Relaxed structures: Ba2HfZrTe6

In Ba2HfZrTe6 at 3 GPa, every Zr atom was replaced by Ti or Sn. Each began in the structure of Ba2HfZrTe6, and the atoms and the lattice relaxed at 3 GPa within its symmetry.

Ba2HfTiTe6 (P-3m1), at 3 GPa, relaxed in PBE (VASP):
{"group": "P-3m1", "cell": {"a": 7.555, "c": 6.315}, "sites": [["Ba", "2d", "1/3", "2/3", 0.7453], ["Hf", "1b", 0, 0, 0.5], ["Te", "6i", 0.1774, 0.3548, 0.2413], ["Ti", "1a", 0, 0, 0]]}

Ba2HfSnTe6 (P-3m1), at 3 GPa, relaxed in PBE (VASP):
{"group": "P-3m1", "cell": {"a": 7.644, "c": 6.451}, "sites": [["Ba", "2d", "1/3", "2/3", 0.7629], ["Hf", "1b", 0, 0, 0.5], ["Sn", "1a", 0, 0, 0], ["Te", "6i", 0.1831, 0.3662, 0.2532]]}
